Relaxed structures: Ru4Cu

Shear strain was applied to Ru4Cu between [100] and [001]. The strain is the decrease of the right angle between them, in hundredths of a radian. Indices refer to the conventional cell of the ordered crystal (I4/m). On the cubic axes of the simpler crystal in which Cu and Ru aren't told apart, [001] is of the type <100> and [100] is of the type <310>. Only the atoms relaxed in the strained cells.

Ru4Cu (I4/m), +1.8% shear strain between [100] and [001], relaxed in r2SCAN (VASP):
{"group": "P-1", "cell": {"a": 3.729, "b": 4.593, "c": 4.593, "alpha": 81.07, "beta": 66.79, "gamma": 66.79}, "sites": [["Cu", "1a", 0, 0, 0], ["Ru", "2i", 0.1984, 0.3898, 0.2062], ["Ru", "2i", 0.4106, 0.7938, 0.3895]]}

Ru4Cu (I4/m), +1.8% shear strain between [100] and [001], relaxed in PBEsol (GPAW):
{"group": "P-1", "cell": {"a": 3.708, "b": 4.566, "c": 4.566, "alpha": 81.06, "beta": 66.78, "gamma": 66.78}, "sites": [["Cu", "1a", 0, 0, 0], ["Ru", "2i", 0.1984, 0.3908, 0.2061], ["Ru", "2i", 0.4096, 0.7939, 0.3905]]}

Ru4Cu (I4/m), +3.6% shear strain between [100] and [001], relaxed in r2SCAN (VASP):
{"group": "P-1", "cell": {"a": 3.729, "b": 4.572, "c": 4.572, "alpha": 81.53, "beta": 67.4, "gamma": 67.4}, "sites": [["Cu", "1a", 0, 0, 0], ["Ru", "2i", 0.1943, 0.3902, 0.2067], ["Ru", "2i", 0.4135, 0.7933, 0.389]]}

Ru4Cu (I4/m), +3.6% shear strain between [100] and [001], relaxed in PBEsol (GPAW):
{"group": "P-1", "cell": {"a": 3.708, "b": 4.545, "c": 4.545, "alpha": 81.52, "beta": 67.39, "gamma": 67.39}, "sites": [["Cu", "1a", 0, 0, 0], ["Ru", "2i", 0.1948, 0.3912, 0.2065], ["Ru", "2i", 0.4118, 0.7936, 0.3901]]}

Ru4Cu (I4/m), +5.4% shear strain between [100] and [001], relaxed in r2SCAN (VASP):
{"group": "P-1", "cell": {"a": 3.73, "b": 4.55, "c": 4.55, "alpha": 82.0, "beta": 68.01, "gamma": 68.01}, "sites": [["Cu", "1a", 0, 0, 0], ["Ru", "2i", 0.1899, 0.3909, 0.2075], ["Ru", "2i", 0.4165, 0.7926, 0.3883]]}

Ru4Cu (I4/m), +5.4% shear strain between [100] and [001], relaxed in PBEsol (GPAW):
{"group": "P-1", "cell": {"a": 3.709, "b": 4.523, "c": 4.523, "alpha": 81.99, "beta": 68.0, "gamma": 68.0}, "sites": [["Cu", "1a", 0, 0, 0], ["Ru", "2i", 0.1909, 0.3919, 0.2072], ["Ru", "2i", 0.4145, 0.793, 0.3893]]}
